Computed properties of Ti2Ag4Ni2B (I4/mmm)

This crystal was built from Ti2Rh4Ni2B (I4/mmm) by replacing Rh by Ag.

How was it computed?
Our DFT code relaxed the cell in r2SCAN, with our DFT code's soft PAW datasets, plane waves to 500 eV, Gaussian smearing of 0.1 eV. A copy was also relaxed with the hybrid HSE06 (our DFT code).

Computing times, on virtual CPUs of a shared AMD EPYC server
Method | k-points | One run
r2SCAN (our DFT code) | 8×8×8 | 2.7 min on 1 CPU
r2SCAN (VASP) | 8×8×8 | not given
rMS-RPBEl (VASP) | 8×8×8 | not given
r2SCAN+rVV10 (our DFT code) | 8×8×8 | 2.4 min on 2 CPUs
HSE06 (our DFT code) | 8×8×8 | 1.9 min on 16 CPUs
HISS (our DFT code) | 8×8×8 | 1.8 min on 16 CPUs
PBEsol+DMFT (w2dynamics) | 8×8×8 | not given
One run is the wall time to compute the 9-atom cell from scratch, at fixed geometry with those k-points, plus any analysis of its bands, orbitals and charges, which differs between methods. DMFT's k-points and times are for primitive cells, which can have fewer atoms, and one run covers its bands and all the iterations of its loop.

A machine-learned potential finds that this structure, once disturbed, distorts and gains at least 208 meV per atom. r2SCAN tends to overstate a metal's moments. HSE06 tends to make a metal's bands too wide and its moments too large, so a GGA is often nearer to measurement. The density of states is a broadened average over interpolated bands, and can be 20% or more from the value at the Fermi level itself. Bulk Ti2Ag4Ni2B was computed with parallel spins. At its relaxed geometry under PBEsol, the lower of two antiparallel starts ends within 15 meV per magnetic atom, so the true order is left open. That test may not hold for r2SCAN, which finds much larger moments.

What does the calculation predict?
Method | Formation energy (eV/atom) | Spin moment per atom (μB) | Volume per atom (Å³) | Density of states at E_F (states/eV per atom)
r2SCAN | 0.273 | 0.47 | 14.83 | 0.78
HSE06 | 0.261 | 0.48 | 15.26 | 0.40

It has no band gap in r2SCAN. It has none in HSE06 or HISS either. PBEsol in our DFT code disagrees on the density of states at E_F, giving 1.14 states/eV per atom. PBEsol+SOC in the program VASP disagrees on the density of states at E_F, giving 1.13 states/eV per atom. Dynamical mean-field theory (PBEsol+DMFT in w2dynamics; U = 8.5 eV and J = 0.93 eV on Ni d; U = 3.7 eV and J = 0.57 eV on Ti d) describes the paramagnet at 600 K. Such results depend on U and J. The paramagnet is a metal whose quasiparticles are damped, so its mass enhancement is rough. It has a mass enhancement of 1.8 and unscreened d moments of up to 1.1 μB.

What is known of its stability?
At 0 K, PBEsol in our DFT code finds it unstable, with imaginary vibration at the zone centre (down to 84i cm⁻¹). In r2SCAN it is unstable against its elements.

Where are the atoms?
The crystal is tetragonal (I4/mmm). Its primitive cell in JSON:
{"lattice_angstrom": [[-2.9302, 2.9302, 3.887], [2.9302, -2.9302, 3.887], [2.9302, 2.9302, -3.887]], "species": ["B", "Ti", "Ti", "Ni", "Ni", "Ag", "Ag", "Ag", "Ag"], "fractional": [[0.0, 0.0, 0.0], [0.75, 0.25, 0.5], [0.25, 0.75, 0.5], [0.2447, 0.2447, 0.0], [0.7553, 0.7553, 0.0], [0.2658, 0.2658, 0.5316], [0.7342, 0.7342, 0.4684], [0.2658, 0.7342, 0.0], [0.7342, 0.2658, 0.0]]}